Crystal record: In8P7As (Fmm2)

The starting structure is that of InP (F-43m), with 1/8 of the P replaced by As in one ordered arrangement.

How was it computed?
Structure relaxed by PBEsol in the program Quantum ESPRESSO. Also run on that structure: the hybrid HSE06@PBE (GPAW).

Computing times, on virtual CPUs of a shared server
Method | k-points | One run
PBEsol (Quantum ESPRESSO) | 4×4×4 | 5.1 min on 16 CPUs
HSE06@PBE (GPAW) | 2×2×2 | not given
One run is the wall time to compute the 16-atom cell from scratch, at fixed geometry with those k-points, plus any analysis of its bands, orbitals and charges, which differs between methods.

The formation energy's elemental references include orthorhombic P.

Where are the atoms?
The crystal is orthorhombic (Fmm2). Its primitive cell in POSCAR format:
In8P7As
1.0
-7.4703 -3.7358 5.9057
-1.8682 3.7357 5.9057
-9.3385 0 0
P As In
7 1 8
Direct
0.6269 0.1235 0.8765
0.1235 0.6269 0.3731
0.5012 0.7488 0.7506
0.8749 0.8749 0.1251
0.2494 0.0007 0.4988
0.0007 0.2494 0.2512
0.7488 0.5012 0.9993
0.3748 0.3748 0.6252
0.499 0.499 0.001
0.999 0.999 0.501
0.3768 0.1194 0.8806
0.7581 0.2479 0.2419
0.1194 0.3768 0.6232
0.8742 0.6255 0.3745
0.2479 0.7581 0.7521
0.6255 0.8742 0.1258

What does the calculation predict?
Property | Method and value
Band gap (eV) | PBEsol gives 0.43, HSE06@PBE gives 1.18
Formation energy (eV/atom) | PBEsol gives −0.200
Volume per atom (Å³) | PBEsol gives 25.75

In PBEsol the gap is direct; the valence edge is mainly P p; the conduction edge is mainly In s and P s.

What has been measured?
The measured band gap is 1.303 eV at 4 K (Merritt et al., 2014; on samples of about this composition whose sites are disordered), while HSE06@PBE gives 1.18 eV.

What is known of its stability?
At 0 K, the machine-learned potential PET-OMAD-S finds no imaginary vibration in a supercell of 32 atoms.